Relaxed structures: MoB

One point defect at a time was put into MoB: B vacancy; Mo vacancy; O interstitial. The perfect cell has 28 atoms. Its lattice was held, and the atoms relaxed.

A neutral B vacancy in MoB (Cmcm), 28-atom cell, relaxed in PBEsol (VASP):
27
Lattice="-6.2681 0 -3.0707 -4.7011 -4.2323 3.0707 -4.7011 4.2323 3.0707" pbc="T T T"
B -7.804 -0.516 -0.776
Mo -9.399 1.229 -0.766
Mo -6.253 1.23 -0.763
B -4.701 0.508 0.74
B -9.403 -3.725 0.795
Mo -9.404 -1.228 0.762
Mo -6.254 -1.225 0.763
Mo -3.147 -1.222 0.765
B -10.972 0.506 0.767
B -7.829 0.507 0.764
B -1.567 0.51 0.768
Mo -10.956 3.01 0.77
Mo -7.849 3.007 0.772
Mo -7.85 -3.002 2.298
Mo -4.704 -3.003 2.302
B -14.104 -0.508 2.327
B -10.977 -0.516 2.311
B -7.827 -0.516 2.295
B -4.701 -0.508 2.279
Mo -12.54 1.238 2.304
Mo -9.402 1.222 2.303
Mo -6.264 1.238 2.302
B -6.299 3.716 2.312
Mo -9.4 -1.228 3.844
Mo -6.268 -1.229 3.838
B -10.975 0.507 3.842
B -7.833 0.506 3.839

A neutral Mo vacancy in MoB (Cmcm), 28-atom cell, relaxed in PBEsol (VASP):
27
Lattice="-6.2681 0 -3.0707 -4.7011 -4.2323 3.0707 -4.7011 4.2323 3.0707" pbc="T T T"
B -7.848 -0.539 -0.765
B -4.701 -0.519 -0.768
Mo -9.403 1.221 -0.769
Mo -6.287 1.22 -0.784
B -9.394 -3.744 0.775
Mo -3.145 -1.25 0.753
Mo -9.405 -1.199 0.792
Mo -6.256 -1.241 0.763
B -10.926 0.54 0.813
B -7.873 0.535 0.791
B -4.709 0.488 0.76
B -1.567 0.468 0.768
Mo -10.958 2.982 0.783
Mo -7.847 2.991 0.772
Mo -7.816 -3.013 2.32
Mo -4.7 -3.011 2.305
B -14.103 -0.516 2.296
B -4.701 -0.516 2.31
B -10.932 -0.439 2.317
B -7.872 -0.439 2.289
Mo -12.53 1.207 2.307
Mo -6.274 1.207 2.299
B -6.255 3.693 2.301
Mo -9.399 -1.199 3.814
Mo -6.268 -1.224 3.838
B -10.931 0.535 3.815
B -7.878 0.54 3.793

A neutral O interstitial in MoB (Cmcm), 28-atom cell, relaxed in PBEsol (VASP):
29
Lattice="-6.2681 0 -3.0707 -4.7011 -4.2323 3.0707 -4.7011 4.2323 3.0707" pbc="T T T"
B -7.779 -0.53 -0.745
B -4.697 -0.489 -0.709
Mo -9.374 1.202 -0.721
Mo -6.279 1.165 -0.707
Mo -9.314 -1.316 0.592
B -10.996 0.563 0.728
B -9.384 -3.735 0.828
Mo -6.215 -1.248 0.825
Mo -3.128 -1.245 0.775
B -7.803 0.472 0.822
B -4.681 0.485 0.811
B -1.545 0.506 0.821
Mo -10.939 3 0.834
Mo -7.857 2.974 0.886
Mo -4.688 -3.024 2.347
B -7.678 -0.523 2.33
B -4.673 -0.517 2.323
Mo -6.237 1.227 2.339
Mo -7.83 -3.003 2.376
O -9.847 -0.717 2.367
B -11.233 -0.591 2.378
B -14.054 -0.517 2.383
Mo -12.496 1.2 2.35
Mo -9.39 1.221 2.363
B -6.277 3.737 2.381
Mo -6.239 -1.235 3.846
B -7.809 0.468 3.894
B -11.034 0.571 3.976
Mo -9.309 -1.326 4.133
